PbSnZnSe3 (Imm2)

The starting structure is that of PbSe (Fm-3m), with 1/3 of the Pb replaced by Sn and 1/3 of the Pb replaced by Zn in one ordered arrangement.

Method
r2SCAN: meta-GGA DFT (VASP), gave the structure
PBEsol: plane-wave DFT (VASP), relaxed for itself
SevenNet-0: machine-learned potential, relaxed for itself

Computing times, on virtual CPUs of a shared Intel Xeon server
Method | k-points | One run
r2SCAN (VASP) | 9×9×9 | not given
r2SCAN (GPAW) | 9×9×9 | 6.8 min on 8 CPUs
PBEsol (VASP) | 9×9×9 | not given
r2SCAN-L (VASP) | 9×9×9 | not given
HSE06 (VASP) | 8×8×8 | not given
SevenNet-0 | n/a | under 1 s on 1 CPU
One run is the wall time to compute the 6-atom cell from scratch, at fixed geometry with those k-points, plus any analysis of its bands, orbitals and charges, which differs between methods. HSE06 (VASP) takes its exact exchange from every second k-point along each axis.

A machine-learned potential finds that this structure, once disturbed, distorts and gains at least 53 meV per atom. The density of states is a broadened average over interpolated bands, and can be 20% or more from the value at the Fermi level itself.

Properties
Property | r2SCAN | PBEsol | SevenNet-0
Formation energy (eV/atom) | −0.495 | −0.420 | −0.458
Volume per atom (Å³) | 25.55 | 24.40 | 25.74
Density of states at E_F (states/eV per atom) | 0.05 | 0.10 | n/a

It has no band gap in r2SCAN.

Stability
At 0 K, SevenNet-0 finds it unstable, with imaginary vibration at the zone centre (down to 92i cm⁻¹).

Structure
The crystal is orthorhombic, Imm2 (No. 44), with a = 4.022 Å, b = 5.995 Å, c = 12.713 Å. Its sites are Zn 2a (0, 0, 0.3252); Se 2b (1/2, 0, 0.4801), 2b (1/2, 0, 0.2021), 2b (0, 1/2, 0.3418); Sn 2a (0, 0, 0.9925); Pb 2a (0, 0, 0.6584).